Relaxed structures: CaLaZn

In CaLaZn, every La atom was replaced by Y or Lu. Each began in the structure of CaLaZn, and the atoms and the lattice relaxed within its symmetry.

CaLaZn (I4mm), relaxed in r2SCAN+SOC (our DFT code):
{"group": "I4mm", "cell": {"a": 3.663, "c": 13.702}, "sites": [["Ca", "2a", 0, 0, 0.9975], ["La", "2a", 0, 0, 0.73], ["Zn", "2a", 0, 0, 0.3651]]}

CaLaZn (I4mm), relaxed in HSE06 (our DFT code):
{"group": "I4mm", "cell": {"a": 3.734, "c": 13.6}, "sites": [["Ca", "2a", 0, 0, 0.9995], ["La", "2a", 0, 0, 0.7305], ["Zn", "2a", 0, 0, 0.3626]]}

CaLaZn (I4mm), relaxed in WC (SIESTA):
{"group": "I4mm", "cell": {"a": 3.603, "c": 13.121}, "sites": [["Ca", "2a", 0, 0, 0.0011], ["La", "2a", 0, 0, 0.7259], ["Zn", "2a", 0, 0, 0.3655]]}

CaYZn (I4mm), relaxed in PBEsol (our DFT code):
{"group": "I4mm", "cell": {"a": 3.556, "c": 12.799}, "sites": [["Ca", "2a", 0, 0, 0.0053], ["Y", "2a", 0, 0, 0.7311], ["Zn", "2a", 0, 0, 0.3562]]}

CaYZn (I4mm), relaxed in r2SCAN+SOC (our DFT code):
{"group": "I4mm", "cell": {"a": 3.6, "c": 13.06}, "sites": [["Ca", "2a", 0, 0, 0.0038], ["Y", "2a", 0, 0, 0.7324], ["Zn", "2a", 0, 0, 0.3565]]}

CaYZn (I4mm), relaxed in rMS-RPBEl (VASP):
{"group": "I4mm", "cell": {"a": 3.651, "c": 13.217}, "sites": [["Ca", "2a", 0, 0, 0.0056], ["Y", "2a", 0, 0, 0.7326], ["Zn", "2a", 0, 0, 0.3544]]}

CaYZn (I4mm), relaxed in HSE06 (our DFT code):
{"group": "I4mm", "cell": {"a": 3.644, "c": 13.03}, "sites": [["Ca", "2a", 0, 0, 0.0049], ["Y", "2a", 0, 0, 0.7319], ["Zn", "2a", 0, 0, 0.3559]]}

CaLuZn (I4mm), relaxed in PBEsol (our DFT code):
{"group": "I4mm", "cell": {"a": 3.499, "c": 12.609}, "sites": [["Ca", "2a", 0, 0, 0.0084], ["Lu", "2a", 0, 0, 0.7311], ["Zn", "2a", 0, 0, 0.3531]]}

CaLuZn (I4mm), relaxed in r2SCAN+SOC (our DFT code):
{"group": "I4mm", "cell": {"a": 3.531, "c": 12.814}, "sites": [["Ca", "2a", 0, 0, 0.0073], ["Lu", "2a", 0, 0, 0.7322], ["Zn", "2a", 0, 0, 0.353]]}

CaLuZn (I4mm), relaxed in rMS-RPBEl (VASP):
{"group": "I4mm", "cell": {"a": 3.577, "c": 12.921}, "sites": [["Ca", "2a", 0, 0, 0.0093], ["Lu", "2a", 0, 0, 0.7321], ["Zn", "2a", 0, 0, 0.3512]]}

CaLuZn (I4mm), relaxed in HSE06 (our DFT code):
{"group": "I4mm", "cell": {"a": 3.6, "c": 12.835}, "sites": [["Ca", "2a", 0, 0, 0.0075], ["Lu", "2a", 0, 0, 0.7317], ["Zn", "2a", 0, 0, 0.3534]]}

CaLuZn (I4mm), relaxed in WC (SIESTA):
{"group": "I4mm", "cell": {"a": 3.484, "c": 12.498}, "sites": [["Ca", "2a", 0, 0, 0.0083], ["Lu", "2a", 0, 0, 0.7302], ["Zn", "2a", 0, 0, 0.3541]]}

CaLuZn (I4mm), held on the lattice of CaLaZn, relaxed in r2SCAN (our DFT code):
{"group": "I4mm", "cell": {"a": 3.661, "c": 13.724}, "sites": [["Ca", "2a", 0, 0, 0.0057], ["Lu", "2a", 0, 0, 0.7371], ["Zn", "2a", 0, 0, 0.3498]]}

CaLuZn (I4mm), held on the lattice of CaLaZn, relaxed in PBEsol (our DFT code):
{"group": "I4mm", "cell": {"a": 3.599, "c": 13.408}, "sites": [["Ca", "2a", 0, 0, 0.0068], ["Lu", "2a", 0, 0, 0.7353], ["Zn", "2a", 0, 0, 0.3505]]}

CaLuZn (I4mm), held on the lattice of CaLaZn, relaxed in r2SCAN+SOC (our DFT code):
{"group": "I4mm", "cell": {"a": 3.663, "c": 13.702}, "sites": [["Ca", "2a", 0, 0, 0.0055], ["Lu", "2a", 0, 0, 0.7373], ["Zn", "2a", 0, 0, 0.3497]]}

CaLuZn (I4mm), held on the lattice of CaLaZn, relaxed in rMS-RPBEl (VASP):
{"group": "I4mm", "cell": {"a": 3.698, "c": 13.802}, "sites": [["Ca", "2a", 0, 0, 0.0078], ["Lu", "2a", 0, 0, 0.7377], ["Zn", "2a", 0, 0, 0.3472]]}

CaLuZn (I4mm), held on the lattice of CaLaZn, relaxed in HSE06 (our DFT code):
{"group": "I4mm", "cell": {"a": 3.734, "c": 13.601}, "sites": [["Ca", "2a", 0, 0, 0.0067], ["Lu", "2a", 0, 0, 0.7357], ["Zn", "2a", 0, 0, 0.3502]]}
